Relaxed structures: Sc2CI2

The crystal structure of Sc2CI2 was changed from P-3m1 to C2/m or R-3m. The composition was held, and the atoms and the lattice relaxed within each structure's symmetry.

Sc2CI2 (P-3m1), relaxed in HSE06+D3 (VASP):
{"group": "P-3m1", "cell": {"a": 3.632, "c": 10.197}, "sites": [["C", "1a", 0, 0, 0], ["I", "2d", "1/3", "2/3", 0.6846], ["Sc", "2d", "1/3", "2/3", 0.1155]]}

Sc2CI2 (P-3m1), relaxed in SCAN+rVV10 (VASP):
{"group": "P-3m1", "cell": {"a": 3.654, "c": 10.064}, "sites": [["C", "1a", 0, 0, 0], ["I", "2d", "1/3", "2/3", 0.6803], ["Sc", "2d", "1/3", "2/3", 0.1171]]}

Sc2CI2 (P-3m1), relaxed in LDA (SIESTA):
{"group": "P-3m1", "cell": {"a": 3.577, "c": 9.82}, "sites": [["C", "1a", 0, 0, 0], ["I", "2d", "1/3", "2/3", 0.6755], ["Sc", "2d", "1/3", "2/3", 0.1184]]}

Sc2CI2 (R-3m), started as C2/m, relaxed in rev-vdW-DF2 (Quantum ESPRESSO):
{"group": "R-3m", "cell": {"a": 3.639, "c": 29.997}, "sites": [["C", "3a", 0, 0, 0], ["I", "6c", 0, 0, 0.226], ["Sc", "6c", 0, 0, 0.3726]]}

Sc2CI2 (R-3m), started as C2/m, relaxed in r2SCAN+D3(BJ) (VASP):
{"group": "R-3m", "cell": {"a": 3.651, "c": 30.098}, "sites": [["C", "3a", 0, 0, 0], ["I", "6c", 0, 0, 0.2265], ["Sc", "6c", 0, 0, 0.3726]]}

Sc2CI2 (R-3m), started as C2/m, relaxed in SCAN+rVV10 (VASP):
{"group": "R-3m", "cell": {"a": 3.654, "c": 30.235}, "sites": [["C", "3a", 0, 0, 0], ["I", "6c", 0, 0, 0.2269], ["Sc", "6c", 0, 0, 0.3723]]}

Sc2CI2 (R-3m), started as C2/m, relaxed in LDA (SIESTA):
{"group": "R-3m", "cell": {"a": 3.579, "c": 29.486}, "sites": [["C", "3a", 0, 0, 0], ["I", "6c", 0, 0, 0.2253], ["Sc", "6c", 0, 0, 0.3728]]}
